Monoclinic La2CdSnO6 from first principles

The starting structure is that of LaFeO3 (Pnma), with Fe replaced by equal parts of Cd and Sn in one ordered arrangement.

Structure relaxed by PBEsol in the program Quantum ESPRESSO. Also run on that structure: the hybrid PBE0@PBE (GPAW). Relaxed separately: the machine-learned potential MACE-MPA-0+D3(BJ).

Computing times, on virtual CPUs of a shared server
Method | k-points | One run
PBEsol (Quantum ESPRESSO) | 2×4×3 | 4.1 min on 8 CPUs
PBE0@PBE (GPAW) | 1×2×2 | not given
MACE-MPA-0+D3(BJ) | n/a | under 1 s on 1 CPU
One run is the wall time to compute the 20-atom cell from scratch, at fixed geometry with those k-points, plus any analysis of its bands, orbitals and charges, which differs between methods.

data_La2CdSnO6
_symmetry_space_group_name_H-M 'P21/c'
_symmetry_Int_Tables_number 14
_cell_length_a 8.299
_cell_length_b 5.694
_cell_length_c 5.975
_cell_angle_alpha 90
_cell_angle_beta 90.18
_cell_angle_gamma 90
loop_
_atom_site_label
_atom_site_fract_x
_atom_site_fract_y
_atom_site_fract_z
O1 0.5479 0.173 0.1782
O2 0.074 0.7101 0.2861
O3 0.2252 0.1206 0.4559
Cd1 0.5 0 0.5
Sn1 0 0 0.5
La1 0.2694 0.9819 0.0613

La has 7 O at 2.27 to 2.79 Å; Cd has 6 O at 2.18 to 2.40 Å; Sn has 6 O at 2.01 to 2.18 Å.

Property | Method and value
Band gap (eV) | PBEsol gives 1.27, PBE0@PBE gives 3.46
Formation energy (eV/atom) | PBEsol gives −2.477, MACE-MPA-0+D3(BJ) gives −2.660
Volume per atom (Å³) | PBEsol gives 14.12, MACE-MPA-0+D3(BJ) gives 14.32
Bulk modulus (GPa) | MACE-MPA-0+D3(BJ) gives 130
Harmonic-mean electron mass (m_e) | PBEsol gives 0.601
Shear modulus (GPa) | MACE-MPA-0+D3(BJ) gives 50
Highest TO phonon at Γ (cm⁻¹) | MACE-MPA-0+D3(BJ) gives 606

In PBEsol the gap is direct; the valence edge is mainly O p.

At 0 K, PBEsol in the program VASP finds no imaginary vibration at the zone centre.